Orthorhombic La3As2Se from first principles

This crystal was built from La3As2S (Immm) by replacing S by Se.

Our DFT code relaxed the cell in r2SCAN, with our DFT code's soft PAW datasets, plane waves to 500 eV, Gaussian smearing of 0.1 eV. A copy was also relaxed with the hybrid HSE06 (our DFT code), PBEsol (our DFT code) and the machine-learned potential SevenNet-0.

Computing times, on virtual CPUs of a shared AMD EPYC server
Method | k-points | One run
r2SCAN (our DFT code) | 8×8×8 | 86 s on 1 CPU
PBEsol (our DFT code) | 8×8×8 | 53 s on 1 CPU
LAK (VASP) | 8×8×8 | not given
HSE06 (our DFT code) | 7×7×7 | 81 s on 8 CPUs
HISS (our DFT code) | 7×7×7 | 82 s on 8 CPUs
SevenNet-0 | n/a | under 1 s on 1 CPU
One run is the wall time to compute the 6-atom cell from scratch, at fixed geometry with those k-points, plus any analysis of its bands, orbitals and charges, which differs between methods.

HSE06 tends to make a metal's bands too wide and its moments too large, so a GGA is often nearer to measurement. The density of states is a broadened average over interpolated bands, and can be 20% or more from the value at the Fermi level itself.

The crystal is orthorhombic (Immm). Its primitive cell in fractional coordinates:
a, b, c = 4.361, 6.163, 7.558 Å; α, β, γ = 114.06°, 106.77°, 90°
Se 0 0.5 0
As 0.3343 0.8343 0.6687
As 0.6657 0.1657 0.3313
La 0 0 0
La 0.6716 0.6716 0.3432
La 0.3284 0.3284 0.6568

Property | r2SCAN | HSE06 | PBEsol | SevenNet-0
Formation energy (eV/atom) | −2.041 | −2.009 | −1.752 | −1.769
Volume per atom (Å³) | 29.33 | 29.01 | 28.12 | 29.12
Bulk modulus (GPa) | n/a | 72 | 74 | 66
Density of states at E_F (states/eV per atom) | 0.31 | 0.25 | 0.31 | n/a
Shear modulus (GPa) | n/a | 44 | 42 | 26
Debye temperature from elasticity (K) | n/a | 288 | 280 | 221
Highest phonon at Γ (cm⁻¹) | 167 | 172 | 172 | 154

It has no band gap in r2SCAN, and the states at the Fermi level are mainly La d. It has none in HSE06 or HISS either.

At 0 K, r2SCAN finds no imaginary vibration at the zone centre.